Relaxed structures: ZnS

Films of ZnS with (11-20) faces were cut to different thicknesses. Each has the bulk's composition, and bare surfaces. The in-plane lattice was held at the bulk's, and all atoms relaxed.

The (11-20) surface of ZnS (P63mc), 3.8 Å film, relaxed in PBE (GPAW):
16
Lattice="12.5828 0 0 0 6.6591 0 0 0 14.9223" pbc="T T F"
S 4.039 3.317 6.343
S 10.331 3.342 6.343
S 7.203 1.19 6.393
S 0.912 5.469 6.393
Zn 6.174 3.094 7.103
Zn 12.466 3.565 7.103
Zn 9.322 1.481 7.18
Zn 3.03 5.179 7.18
Zn 3.03 1.849 7.742
Zn 9.322 4.81 7.742
Zn 12.466 0.236 7.819
Zn 6.174 6.424 7.819
S 0.912 2.14 8.529
S 7.203 4.52 8.529
S 10.331 0.012 8.579
S 4.039 6.647 8.579

The (11-20) surface of ZnS (P63mc), 5.8 Å film, relaxed in PBE (GPAW):
24
Lattice="12.5828 0 0 0 6.6591 0 0 0 16.8447" pbc="T T F"
S 7.143 1.022 6.4
S 3.937 3.203 6.367
S 10.228 3.456 6.367
S 0.852 5.637 6.4
Zn 9.32 1.448 6.885
Zn 6.142 3.014 6.851
Zn 12.433 3.645 6.851
Zn 3.029 5.211 6.885
Zn 6.435 0.028 8.422
S 10.323 0.007 8.422
S 0.848 2.238 8.422
Zn 3.234 2.256 8.422
S 7.14 4.421 8.422
Zn 9.526 4.404 8.422
Zn 0.144 6.631 8.422
S 4.031 6.652 8.422
Zn 9.32 1.448 9.96
Zn 6.142 3.014 9.994
Zn 12.433 3.645 9.994
Zn 3.029 5.211 9.96
S 7.143 1.022 10.445
S 0.852 5.637 10.445
S 3.937 3.203 10.478
S 10.228 3.456 10.478

The (11-20) surface of ZnS (P63mc), 7.7 Å film, relaxed in PBE (GPAW):
32
Lattice="12.5828 0 0 0 6.6591 0 0 0 18.767" pbc="T T F"
S 3.94 3.241 6.331
S 10.232 3.418 6.331
S 7.131 1.067 6.386
S 0.839 5.593 6.386
Zn 6.118 3.032 6.925
Zn 12.41 3.627 6.925
Zn 9.288 1.462 6.98
Zn 2.997 5.197 6.98
Zn 6.373 0.009 8.307
Zn 3.207 2.219 8.291
Zn 9.498 4.44 8.291
Zn 0.081 6.65 8.307
S 0.839 2.224 8.449
S 7.13 4.435 8.449
S 10.29 0.014 8.472
S 3.998 6.645 8.472
S 7.13 1.106 10.318
S 3.998 3.315 10.295
S 10.29 3.344 10.295
S 0.839 5.554 10.318
Zn 9.498 1.11 10.476
Zn 0.081 3.321 10.46
Zn 6.373 3.338 10.46
Zn 3.207 5.549 10.476
Zn 12.41 0.297 11.842
Zn 2.997 1.868 11.787
Zn 9.288 4.791 11.787
Zn 6.118 6.362 11.842
S 10.232 0.089 12.436
S 0.839 2.263 12.381
S 7.131 4.396 12.381
S 3.94 6.57 12.436

The (11-20) surface of ZnS (P63mc), 9.6 Å film, relaxed in PBE (GPAW):
40
Lattice="12.5828 0 0 0 6.6591 0 0 0 20.6893" pbc="T T F"
S 7.113 1.054 6.395
S 3.917 3.228 6.353
S 10.209 3.432 6.353
S 0.821 5.606 6.395
Zn 9.274 1.461 6.948
Zn 6.103 3.025 6.903
Zn 12.394 3.634 6.903
Zn 2.982 5.198 6.948
Zn 6.372 0.019 8.348
Zn 3.197 2.235 8.345
Zn 9.488 4.425 8.345
Zn 0.08 6.64 8.348
S 3.996 0.001 8.421
S 10.288 -0.001 8.421
S 0.828 2.218 8.418
S 7.12 4.441 8.418
S 7.123 1.092 10.345
Zn 9.498 1.113 10.345
Zn 0.045 3.335 10.345
S 3.97 3.302 10.345
Zn 6.337 3.324 10.345
S 10.262 3.357 10.345
Zn 3.207 5.547 10.345
S 0.832 5.568 10.345
S 3.996 0.001 12.268
Zn 6.372 0.019 12.341
S 10.288 -0.001 12.268
S 0.828 2.218 12.271
Zn 3.197 2.235 12.344
S 7.12 4.441 12.271
Zn 9.488 4.425 12.344
Zn 0.08 6.64 12.341
Zn 9.274 1.461 13.741
Zn 2.982 5.198 13.741
Zn 6.103 3.025 13.786
Zn 12.394 3.634 13.786
S 7.113 1.054 14.294
S 3.917 3.228 14.336
S 10.209 3.432 14.336
S 0.821 5.606 14.294
